Computed properties of SrGa2O4 (Cc)

SrGa2O4 was modelled from PbGa2O4 (Cc) by replacing Pb by Sr.

The geometry is from PBEsol (Quantum ESPRESSO, 60 Ry cutoff) under symmetry constraints. Single-point runs followed with the hybrid PBE0@PBE (GPAW) and mBJ (VASP). Values from the machine-learned potential MACE-MPA-0 follow a separate relaxation.

Computing times, on virtual CPUs of a shared server
Method | k-points | One run
PBEsol (Quantum ESPRESSO) | 5×5×3 | 1.9 min on 8 CPUs
mBJ (VASP) | 5×5×3 | not given
PBE0@PBE (GPAW) | 3×3×2 | not given
MACE-MPA-0 | n/a | under 1 s on 1 CPU
One run is the wall time to compute the 14-atom cell from scratch, at fixed geometry with those k-points, plus any analysis of its bands, orbitals and charges, which differs between methods.

The crystal is monoclinic, Cc (No. 9), with a = 5.323 Å, b = 8.904 Å, c = 8.467 Å, β = 91.4°. Its sites are O 4a (0.193, 0.468, 0.024), 4a (0.192, 0.129, 0.029), 4a (0.198, 0.220, 0.408), 4a (0.160, 0.721, 0.239); Ga 4a (0.038, 0.699, 0.443), 4a (0.036, 0.654, 0.046); Sr 4a (0.492, 0.510, 0.267). Sr has 7 O at 2.46 to 2.73 Å; Ga has 4 O at 1.83 to 1.87 Å.

Property | Method and value
Band gap (eV) | PBEsol gives 2.94, PBE0@PBE gives 5.43, mBJ gives 5.18
Formation energy (eV/atom) | PBEsol gives −2.276, MACE-MPA-0 gives −2.381
Volume per atom (Å³) | PBEsol gives 14.33, MACE-MPA-0 gives 15.14
Bulk modulus (GPa) | MACE-MPA-0 gives 65
Harmonic-mean electron mass (m_e) | PBEsol gives 0.354, mBJ gives 0.468
Harmonic-mean hole mass (m_e) | PBEsol gives 1.35, mBJ gives 2.03

In PBEsol the gap is direct; the valence edge is mainly O p.

At 0 K, MACE-MPA-0 finds no imaginary vibration in a supercell of 56 atoms.